Relaxed structures: Pb2AlTaO6

Shear strain was applied to Pb2AlTaO6 between [001] and [110]. The strain is the decrease of the right angle between them, in hundredths of a radian. Indices refer to the conventional cell of the ordered crystal (P4/mmm). Only the atoms relaxed in the strained cells.

Pb2AlTaO6 (P4/mmm), +1.5% shear strain between [001] and [110], relaxed in PBEsol (VASP):
{"group": "C2/m", "cell": {"a": 5.58, "b": 5.58, "c": 7.815, "beta": 90.86}, "sites": [["Al", "2d", 0, 0.5, 0.5], ["O", "4e", 0.25, 0.25, 0], ["O", "4f", 0.25, 0.25, 0.5], ["O", "4i", 0.0002, 0.5, 0.254], ["Pb", "4i", 0.0015, 0, 0.7162], ["Ta", "2b", 0, 0.5, 0]]}

Pb2AlTaO6 (P4/mmm), +3% shear strain between [001] and [110], relaxed in PBEsol (VASP):
{"group": "C2/m", "cell": {"a": 5.58, "b": 5.58, "c": 7.816, "beta": 91.72}, "sites": [["Al", "2d", 0, 0.5, 0.5], ["O", "4e", 0.25, 0.25, 0], ["O", "4f", 0.25, 0.25, 0.5], ["O", "4i", 0.0003, 0.5, 0.254], ["Pb", "4i", 0.0028, 0, 0.7162], ["Ta", "2b", 0, 0.5, 0]]}

Pb2AlTaO6 (P4/mmm), +4.5% shear strain between [001] and [110], relaxed in PBEsol (VASP):
{"group": "C2/m", "cell": {"a": 5.581, "b": 5.58, "c": 7.817, "beta": 92.58}, "sites": [["Al", "2d", 0, 0.5, 0.5], ["O", "4e", 0.25, 0.25, 0], ["O", "4f", 0.25, 0.25, 0.5], ["O", "4i", 0.0004, 0.5, 0.254], ["Pb", "4i", 0.0042, 0, 0.7162], ["Ta", "2b", 0, 0.5, 0]]}
